Relaxed structures: Ca3AuN

A uniaxial stress strained Ca3AuN along [001]. Positive strain is tensile. The atoms and the rest of the lattice relaxed, so that the only stress is the imposed one.

Ca3AuN (Pm-3m), relaxed in r2SCAN (our DFT code):
{"group": "Pm-3m", "cell": {"a": 4.806}, "sites": [["Au", "1a", 0, 0, 0], ["Ca", "3c", 0, 0.5, 0.5], ["N", "1b", 0.5, 0.5, 0.5]]}

Ca3AuN (Pm-3m), relaxed in optB88-vdW (VASP):
{"group": "Pm-3m", "cell": {"a": 4.793}, "sites": [["Au", "1a", 0, 0, 0], ["Ca", "3c", 0, 0.5, 0.5], ["N", "1b", 0.5, 0.5, 0.5]]}

Ca3AuN (Pm-3m), relaxed in r2SCAN+SOC (our DFT code):
{"group": "Pm-3m", "cell": {"a": 4.795}, "sites": [["Au", "1a", 0, 0, 0], ["Ca", "3c", 0, 0.5, 0.5], ["N", "1b", 0.5, 0.5, 0.5]]}

Ca3AuN (Pm-3m), relaxed in MS-PBEl (VASP):
{"group": "Pm-3m", "cell": {"a": 4.875}, "sites": [["Au", "1a", 0, 0, 0], ["Ca", "3c", 0, 0.5, 0.5], ["N", "1b", 0.5, 0.5, 0.5]]}

Ca3AuN (Pm-3m), relaxed in HSE06 (our DFT code):
{"group": "Pm-3m", "cell": {"a": 4.831}, "sites": [["Au", "1a", 0, 0, 0], ["Ca", "3c", 0, 0.5, 0.5], ["N", "1b", 0.5, 0.5, 0.5]]}

Ca3AuN (Pm-3m), relaxed in HSE12s (our DFT code):
{"group": "Pm-3m", "cell": {"a": 4.833}, "sites": [["Au", "1a", 0, 0, 0], ["Ca", "3c", 0, 0.5, 0.5], ["N", "1b", 0.5, 0.5, 0.5]]}

Ca3AuN (Pm-3m), -2.4% uniaxial strain along [001], relaxed in r2SCAN (our DFT code):
{"group": "P4/mmm", "cell": {"a": 4.83, "c": 4.691}, "sites": [["Au", "1a", 0, 0, 0], ["Ca", "1c", 0.5, 0.5, 0], ["Ca", "2e", 0, 0.5, 0.5], ["N", "1d", 0.5, 0.5, 0.5]]}

Ca3AuN (Pm-3m), -2.4% uniaxial strain along [001], relaxed in PBEsol (our DFT code):
{"group": "P4/mmm", "cell": {"a": 4.791, "c": 4.653}, "sites": [["Au", "1a", 0, 0, 0], ["Ca", "1c", 0.5, 0.5, 0], ["Ca", "2e", 0, 0.5, 0.5], ["N", "1d", 0.5, 0.5, 0.5]]}

Ca3AuN (Pm-3m), -2.4% uniaxial strain along [001], relaxed in optB88-vdW (VASP):
{"group": "P4/mmm", "cell": {"a": 4.816, "c": 4.678}, "sites": [["Au", "1a", 0, 0, 0], ["Ca", "1c", 0.5, 0.5, 0], ["Ca", "2e", 0, 0.5, 0.5], ["N", "1d", 0.5, 0.5, 0.5]]}

Ca3AuN (Pm-3m), -2.4% uniaxial strain along [001], relaxed in r2SCAN+SOC (our DFT code):
{"group": "P4/mmm", "cell": {"a": 4.82, "c": 4.68}, "sites": [["Au", "1a", 0, 0, 0], ["Ca", "1c", 0.5, 0.5, 0], ["Ca", "2e", 0, 0.5, 0.5], ["N", "1d", 0.5, 0.5, 0.5]]}

Ca3AuN (Pm-3m), -2.4% uniaxial strain along [001], relaxed in MS-PBEl (VASP):
{"group": "P4/mmm", "cell": {"a": 4.898, "c": 4.758}, "sites": [["Au", "1a", 0, 0, 0], ["Ca", "1c", 0.5, 0.5, 0], ["Ca", "2e", 0, 0.5, 0.5], ["N", "1d", 0.5, 0.5, 0.5]]}

Ca3AuN (Pm-3m), -2.4% uniaxial strain along [001], relaxed in HSE06 (our DFT code):
{"group": "P4/mmm", "cell": {"a": 4.858, "c": 4.715}, "sites": [["Au", "1a", 0, 0, 0], ["Ca", "1c", 0.5, 0.5, 0], ["Ca", "2e", 0, 0.5, 0.5], ["N", "1d", 0.5, 0.5, 0.5]]}

Ca3AuN (Pm-3m), -1.2% uniaxial strain along [001], relaxed in r2SCAN (our DFT code):
{"group": "P4/mmm", "cell": {"a": 4.818, "c": 4.748}, "sites": [["Au", "1a", 0, 0, 0], ["Ca", "1c", 0.5, 0.5, 0], ["Ca", "2e", 0, 0.5, 0.5], ["N", "1d", 0.5, 0.5, 0.5]]}

Ca3AuN (Pm-3m), -1.2% uniaxial strain along [001], relaxed in PBEsol (our DFT code):
{"group": "P4/mmm", "cell": {"a": 4.779, "c": 4.71}, "sites": [["Au", "1a", 0, 0, 0], ["Ca", "1c", 0.5, 0.5, 0], ["Ca", "2e", 0, 0.5, 0.5], ["N", "1d", 0.5, 0.5, 0.5]]}

Ca3AuN (Pm-3m), -1.2% uniaxial strain along [001], relaxed in optB88-vdW (VASP):
{"group": "P4/mmm", "cell": {"a": 4.804, "c": 4.735}, "sites": [["Au", "1a", 0, 0, 0], ["Ca", "1c", 0.5, 0.5, 0], ["Ca", "2e", 0, 0.5, 0.5], ["N", "1d", 0.5, 0.5, 0.5]]}

Ca3AuN (Pm-3m), -1.2% uniaxial strain along [001], relaxed in r2SCAN+SOC (our DFT code):
{"group": "P4/mmm", "cell": {"a": 4.807, "c": 4.738}, "sites": [["Au", "1a", 0, 0, 0], ["Ca", "1c", 0.5, 0.5, 0], ["Ca", "2e", 0, 0.5, 0.5], ["N", "1d", 0.5, 0.5, 0.5]]}

Ca3AuN (Pm-3m), -1.2% uniaxial strain along [001], relaxed in MS-PBEl (VASP):
{"group": "P4/mmm", "cell": {"a": 4.886, "c": 4.817}, "sites": [["Au", "1a", 0, 0, 0], ["Ca", "1c", 0.5, 0.5, 0], ["Ca", "2e", 0, 0.5, 0.5], ["N", "1d", 0.5, 0.5, 0.5]]}

Ca3AuN (Pm-3m), -1.2% uniaxial strain along [001], relaxed in HSE06 (our DFT code):
{"group": "P4/mmm", "cell": {"a": 4.844, "c": 4.773}, "sites": [["Au", "1a", 0, 0, 0], ["Ca", "1c", 0.5, 0.5, 0], ["Ca", "2e", 0, 0.5, 0.5], ["N", "1d", 0.5, 0.5, 0.5]]}

Ca3AuN (Pm-3m), +1.2% uniaxial strain along [001], relaxed in r2SCAN (our DFT code):
{"group": "P4/mmm", "cell": {"a": 4.795, "c": 4.864}, "sites": [["Au", "1a", 0, 0, 0], ["Ca", "1c", 0.5, 0.5, 0], ["Ca", "2e", 0, 0.5, 0.5], ["N", "1d", 0.5, 0.5, 0.5]]}

Ca3AuN (Pm-3m), +1.2% uniaxial strain along [001], relaxed in PBEsol (our DFT code):
{"group": "P4/mmm", "cell": {"a": 4.756, "c": 4.825}, "sites": [["Au", "1a", 0, 0, 0], ["Ca", "1c", 0.5, 0.5, 0], ["Ca", "2e", 0, 0.5, 0.5], ["N", "1d", 0.5, 0.5, 0.5]]}

Ca3AuN (Pm-3m), +1.2% uniaxial strain along [001], relaxed in optB88-vdW (VASP):
{"group": "P4/mmm", "cell": {"a": 4.782, "c": 4.85}, "sites": [["Au", "1a", 0, 0, 0], ["Ca", "1c", 0.5, 0.5, 0], ["Ca", "2e", 0, 0.5, 0.5], ["N", "1d", 0.5, 0.5, 0.5]]}

Ca3AuN (Pm-3m), +1.2% uniaxial strain along [001], relaxed in r2SCAN+SOC (our DFT code):
{"group": "P4/mmm", "cell": {"a": 4.784, "c": 4.853}, "sites": [["Au", "1a", 0, 0, 0], ["Ca", "1c", 0.5, 0.5, 0], ["Ca", "2e", 0, 0.5, 0.5], ["N", "1d", 0.5, 0.5, 0.5]]}

Ca3AuN (Pm-3m), +1.2% uniaxial strain along [001], relaxed in MS-PBEl (VASP):
{"group": "P4/mmm", "cell": {"a": 4.864, "c": 4.934}, "sites": [["Au", "1a", 0, 0, 0], ["Ca", "1c", 0.5, 0.5, 0], ["Ca", "2e", 0, 0.5, 0.5], ["N", "1d", 0.5, 0.5, 0.5]]}

Ca3AuN (Pm-3m), +1.2% uniaxial strain along [001], relaxed in HSE06 (our DFT code):
{"group": "P4/mmm", "cell": {"a": 4.819, "c": 4.889}, "sites": [["Au", "1a", 0, 0, 0], ["Ca", "1c", 0.5, 0.5, 0], ["Ca", "2e", 0, 0.5, 0.5], ["N", "1d", 0.5, 0.5, 0.5]]}

Ca3AuN (Pm-3m), +2.4% uniaxial strain along [001], relaxed in r2SCAN (our DFT code):
{"group": "P4/mmm", "cell": {"a": 4.784, "c": 4.921}, "sites": [["Au", "1a", 0, 0, 0], ["Ca", "1c", 0.5, 0.5, 0], ["Ca", "2e", 0, 0.5, 0.5], ["N", "1d", 0.5, 0.5, 0.5]]}

Ca3AuN (Pm-3m), +2.4% uniaxial strain along [001], relaxed in PBEsol (our DFT code):
{"group": "P4/mmm", "cell": {"a": 4.746, "c": 4.882}, "sites": [["Au", "1a", 0, 0, 0], ["Ca", "1c", 0.5, 0.5, 0], ["Ca", "2e", 0, 0.5, 0.5], ["N", "1d", 0.5, 0.5, 0.5]]}

Ca3AuN (Pm-3m), +2.4% uniaxial strain along [001], relaxed in optB88-vdW (VASP):
{"group": "P4/mmm", "cell": {"a": 4.771, "c": 4.908}, "sites": [["Au", "1a", 0, 0, 0], ["Ca", "1c", 0.5, 0.5, 0], ["Ca", "2e", 0, 0.5, 0.5], ["N", "1d", 0.5, 0.5, 0.5]]}

Ca3AuN (Pm-3m), +2.4% uniaxial strain along [001], relaxed in r2SCAN+SOC (our DFT code):
{"group": "P4/mmm", "cell": {"a": 4.773, "c": 4.91}, "sites": [["Au", "1a", 0, 0, 0], ["Ca", "1c", 0.5, 0.5, 0], ["Ca", "2e", 0, 0.5, 0.5], ["N", "1d", 0.5, 0.5, 0.5]]}

Ca3AuN (Pm-3m), +2.4% uniaxial strain along [001], relaxed in MS-PBEl (VASP):
{"group": "P4/mmm", "cell": {"a": 4.854, "c": 4.992}, "sites": [["Au", "1a", 0, 0, 0], ["Ca", "1c", 0.5, 0.5, 0], ["Ca", "2e", 0, 0.5, 0.5], ["N", "1d", 0.5, 0.5, 0.5]]}

Ca3AuN (Pm-3m), +2.4% uniaxial strain along [001], relaxed in HSE06 (our DFT code):
{"group": "P4/mmm", "cell": {"a": 4.807, "c": 4.947}, "sites": [["Au", "1a", 0, 0, 0], ["Ca", "1c", 0.5, 0.5, 0], ["Ca", "2e", 0, 0.5, 0.5], ["N", "1d", 0.5, 0.5, 0.5]]}

Ca3AuN (Pm-3m), +2.4% uniaxial strain along [001], relaxed in HSE12s (our DFT code):
{"group": "P4/mmm", "cell": {"a": 4.808, "c": 4.949}, "sites": [["Au", "1a", 0, 0, 0], ["Ca", "1c", 0.5, 0.5, 0], ["Ca", "2e", 0, 0.5, 0.5], ["N", "1d", 0.5, 0.5, 0.5]]}

Ca3AuN (Pm-3m), +2.4% uniaxial strain along [001], other dimensions held, relaxed in r2SCAN (our DFT code):
{"group": "P4/mmm", "cell": {"a": 4.806, "c": 4.921}, "sites": [["Au", "1a", 0, 0, 0], ["Ca", "1c", 0.5, 0.5, 0], ["Ca", "2e", 0, 0.5, 0.5], ["N", "1d", 0.5, 0.5, 0.5]]}

Ca3AuN (Pm-3m), +2.4% uniaxial strain along [001], other dimensions held, relaxed in PBEsol (our DFT code):
{"group": "P4/mmm", "cell": {"a": 4.767, "c": 4.882}, "sites": [["Au", "1a", 0, 0, 0], ["Ca", "1c", 0.5, 0.5, 0], ["Ca", "2e", 0, 0.5, 0.5], ["N", "1d", 0.5, 0.5, 0.5]]}

Ca3AuN (Pm-3m), +2.4% uniaxial strain along [001], other dimensions held, relaxed in optB88-vdW (VASP):
{"group": "P4/mmm", "cell": {"a": 4.793, "c": 4.908}, "sites": [["Au", "1a", 0, 0, 0], ["Ca", "1c", 0.5, 0.5, 0], ["Ca", "2e", 0, 0.5, 0.5], ["N", "1d", 0.5, 0.5, 0.5]]}

Ca3AuN (Pm-3m), +2.4% uniaxial strain along [001], other dimensions held, relaxed in r2SCAN+SOC (our DFT code):
{"group": "P4/mmm", "cell": {"a": 4.795, "c": 4.91}, "sites": [["Au", "1a", 0, 0, 0], ["Ca", "1c", 0.5, 0.5, 0], ["Ca", "2e", 0, 0.5, 0.5], ["N", "1d", 0.5, 0.5, 0.5]]}

Ca3AuN (Pm-3m), +2.4% uniaxial strain along [001], other dimensions held, relaxed in MS-PBEl (VASP):
{"group": "P4/mmm", "cell": {"a": 4.875, "c": 4.992}, "sites": [["Au", "1a", 0, 0, 0], ["Ca", "1c", 0.5, 0.5, 0], ["Ca", "2e", 0, 0.5, 0.5], ["N", "1d", 0.5, 0.5, 0.5]]}

Ca3AuN (Pm-3m), +2.4% uniaxial strain along [001], other dimensions held, relaxed in HSE06 (our DFT code):
{"group": "P4/mmm", "cell": {"a": 4.831, "c": 4.947}, "sites": [["Au", "1a", 0, 0, 0], ["Ca", "1c", 0.5, 0.5, 0], ["Ca", "2e", 0, 0.5, 0.5], ["N", "1d", 0.5, 0.5, 0.5]]}
